Relaxed structures: Y2In2S

Biaxial strain was applied to Y2In2S in the (0001) plane. Positive strain is tensile. Indices refer to the conventional cell of the ordered crystal (R-3m). The atoms and the rest of the lattice relaxed, so that the only stress is the imposed one.

Y2In2S (R-3m), relaxed in r2SCAN:
{"group": "R-3m", "cell": {"a": 3.74, "c": 32.87}, "sites": [["In", "6c", 0, 0, 0.4572], ["S", "3a", 0, 0, 0], ["Y", "6c", 0, 0, 0.2835]]}

Y2In2S (R-3m), relaxed in r2SCAN+D3(BJ):
{"group": "R-3m", "cell": {"a": 3.71, "c": 32.812}, "sites": [["In", "6c", 0, 0, 0.4573], ["S", "3a", 0, 0, 0], ["Y", "6c", 0, 0, 0.2833]]}

Y2In2S (R-3m), relaxed in HSE12s+SOC:
{"group": "R-3m", "cell": {"a": 3.733, "c": 32.9}, "sites": [["In", "6c", 0, 0, 0.4572], ["S", "3a", 0, 0, 0], ["Y", "6c", 0, 0, 0.2842]]}

Y2In2S (R-3m), -1% biaxial strain in the (0001) plane, relaxed in r2SCAN:
{"group": "R-3m", "cell": {"a": 3.703, "c": 33.094}, "sites": [["In", "6c", 0, 0, 0.4574], ["S", "3a", 0, 0, 0], ["Y", "6c", 0, 0, 0.2833]]}

Y2In2S (R-3m), -1% biaxial strain in the (0001) plane, relaxed in PBEsol:
{"group": "R-3m", "cell": {"a": 3.636, "c": 32.972}, "sites": [["In", "6c", 0, 0, 0.4575], ["S", "3a", 0, 0, 0], ["Y", "6c", 0, 0, 0.2837]]}

Y2In2S (R-3m), -1% biaxial strain in the (0001) plane, relaxed in r2SCAN+D3(BJ):
{"group": "R-3m", "cell": {"a": 3.673, "c": 33.029}, "sites": [["In", "6c", 0, 0, 0.4575], ["S", "3a", 0, 0, 0], ["Y", "6c", 0, 0, 0.2831]]}

Y2In2S (R-3m), -1% biaxial strain in the (0001) plane, relaxed in HSE12s+SOC:
{"group": "R-3m", "cell": {"a": 3.696, "c": 33.11}, "sites": [["In", "6c", 0, 0, 0.4575], ["S", "3a", 0, 0, 0], ["Y", "6c", 0, 0, 0.284]]}

Y2In2S (R-3m), +1% biaxial strain in the (0001) plane, relaxed in r2SCAN:
{"group": "R-3m", "cell": {"a": 3.777, "c": 32.65}, "sites": [["In", "6c", 0, 0, 0.457], ["S", "3a", 0, 0, 0], ["Y", "6c", 0, 0, 0.2838]]}

Y2In2S (R-3m), +1% biaxial strain in the (0001) plane, relaxed in PBEsol:
{"group": "R-3m", "cell": {"a": 3.709, "c": 32.526}, "sites": [["In", "6c", 0, 0, 0.457], ["S", "3a", 0, 0, 0], ["Y", "6c", 0, 0, 0.2842]]}

Y2In2S (R-3m), +1% biaxial strain in the (0001) plane, relaxed in r2SCAN+D3(BJ):
{"group": "R-3m", "cell": {"a": 3.747, "c": 32.594}, "sites": [["In", "6c", 0, 0, 0.4571], ["S", "3a", 0, 0, 0], ["Y", "6c", 0, 0, 0.2836]]}

Y2In2S (R-3m), +1% biaxial strain in the (0001) plane, relaxed in HSE12s+SOC:
{"group": "R-3m", "cell": {"a": 3.771, "c": 32.686}, "sites": [["In", "6c", 0, 0, 0.457], ["S", "3a", 0, 0, 0], ["Y", "6c", 0, 0, 0.2845]]}

Y2In2S (R-3m), +2% biaxial strain in the (0001) plane, relaxed in r2SCAN:
{"group": "R-3m", "cell": {"a": 3.815, "c": 32.434}, "sites": [["In", "6c", 0, 0, 0.4567], ["S", "3a", 0, 0, 0], ["Y", "6c", 0, 0, 0.2841]]}

Y2In2S (R-3m), +2% biaxial strain in the (0001) plane, relaxed in PBEsol:
{"group": "R-3m", "cell": {"a": 3.746, "c": 32.304}, "sites": [["In", "6c", 0, 0, 0.4567], ["S", "3a", 0, 0, 0], ["Y", "6c", 0, 0, 0.2844]]}

Y2In2S (R-3m), +2% biaxial strain in the (0001) plane, relaxed in r2SCAN+D3(BJ):
{"group": "R-3m", "cell": {"a": 3.784, "c": 32.375}, "sites": [["In", "6c", 0, 0, 0.4568], ["S", "3a", 0, 0, 0], ["Y", "6c", 0, 0, 0.2839]]}

Y2In2S (R-3m), +2% biaxial strain in the (0001) plane, relaxed in HSE12s+SOC:
{"group": "R-3m", "cell": {"a": 3.808, "c": 32.46}, "sites": [["In", "6c", 0, 0, 0.4568], ["S", "3a", 0, 0, 0], ["Y", "6c", 0, 0, 0.2849]]}

Y2In2S (R-3m), +2% biaxial strain in the (0001) plane, relaxed in HSE06:
{"group": "R-3m", "cell": {"a": 3.808, "c": 32.425}, "sites": [["In", "6c", 0, 0, 0.4567], ["S", "3a", 0, 0, 0], ["Y", "6c", 0, 0, 0.285]]}

Y2In2S (R-3m), +2% biaxial strain in the (0001) plane, other dimensions held, relaxed in r2SCAN:
{"group": "R-3m", "cell": {"a": 3.815, "c": 32.872}, "sites": [["In", "6c", 0, 0, 0.4568], ["S", "3a", 0, 0, 0], ["Y", "6c", 0, 0, 0.2841]]}

Y2In2S (R-3m), +2% biaxial strain in the (0001) plane, other dimensions held, relaxed in PBEsol:
{"group": "R-3m", "cell": {"a": 3.746, "c": 32.75}, "sites": [["In", "6c", 0, 0, 0.4568], ["S", "3a", 0, 0, 0], ["Y", "6c", 0, 0, 0.2845]]}

Y2In2S (R-3m), +2% biaxial strain in the (0001) plane, other dimensions held, relaxed in r2SCAN+D3(BJ):
{"group": "R-3m", "cell": {"a": 3.784, "c": 32.812}, "sites": [["In", "6c", 0, 0, 0.457], ["S", "3a", 0, 0, 0], ["Y", "6c", 0, 0, 0.2839]]}

Y2In2S (R-3m), +2% biaxial strain in the (0001) plane, other dimensions held, relaxed in HSE12s+SOC:
{"group": "R-3m", "cell": {"a": 3.808, "c": 32.895}, "sites": [["In", "6c", 0, 0, 0.4569], ["S", "3a", 0, 0, 0], ["Y", "6c", 0, 0, 0.2849]]}
